Magnetic moments of Eu2CdB6O12 (R-3)

The starting structure is that of Ba2CdB6O12 (R-3), with Ba replaced by Eu.

VASP relaxed the atoms and the lattice in PBE+U, with PBE PAW potentials (B, O, Cd, Eu), a 520 eV cutoff, Gaussian smearing of 0.05 eV, U = 6 eV on Eu f and 4×4×4 k-points along the computed cell's own vectors. The spins are collinear and spin–orbit coupling is left out, so no moment has an orbital part. An atom's moment is the part within a sphere round it, so the atoms' moments needn't add up to the cell's. In a test, a search of spin orders like the one below ended with antiparallel spins for three in four known antiferromagnets, and with parallel ones for seven in eight ferromagnets.

Computing times, on virtual CPUs of a shared Intel Xeon server
Method | k-points | Work | Runs | Total CPU time
PBE+U (VASP) | 4×4×4 | 1 cell of 21 atoms, relaxed | 3 | 42 min
A total includes any relaxation, mostly from another method's geometry, and further runs for band edges, spin states, other properties or references, whose cells and meshes can differ.

The PBE+U formation energy is against the pure elements, each relaxed by the same method. It includes the fitted corrections of Wang et al. (2021) that the Materials Project uses: −0.687 eV for each O. In a test on known compounds, such values lay typically 0.05 eV per atom from measured enthalpies, and over 0.18 in one case of ten. It doesn't show whether the crystal is stable against other compounds.

The crystal is trigonal, R-3 (No. 148, hexagonal axes), with a = 7.041 Å, c = 17.597 Å. These and the sites are of the conventional cell, and the computed one has 21 atoms.

Element | Site | Position | Spin moment in PBE+U (μB)
B | 18f | 0.2206, 0.1779, 0.4160 | 0.00
O | 18f | 0.2592, 0.2430, 0.0889 | −0.01
O | 18f | 0.0413, 0.2145, 0.4141 | 0.00
Cd | 3a | 0, 0, 0 | 0.00
Eu | 6c | 0, 0, 0.1992 | 6.74

Property | Method and value
Net spin moment of the 21-atom cell | PBE+U gives 14.00 μB
Formation energy | PBE+U gives −2.872 eV/atom
Volume | PBE+U gives 11.99 Å³ per atom

In PBE+U the state given has parallel spins, and a gap at the computed k-points. Its spins started with sizes of 7 μB on Eu. The crystal was first relaxed from a start with parallel spins, and one other pattern of signs was then tried at that geometry. The first state is the one given. The other had antiparallel spins that cancel, and lay within 1 meV per atom of Eu of it, above or below. So small a difference leaves the true order open. The relaxation kept the symmetry of the atoms and their starting spins. Any distortions of under 0.02 Å were then averaged out.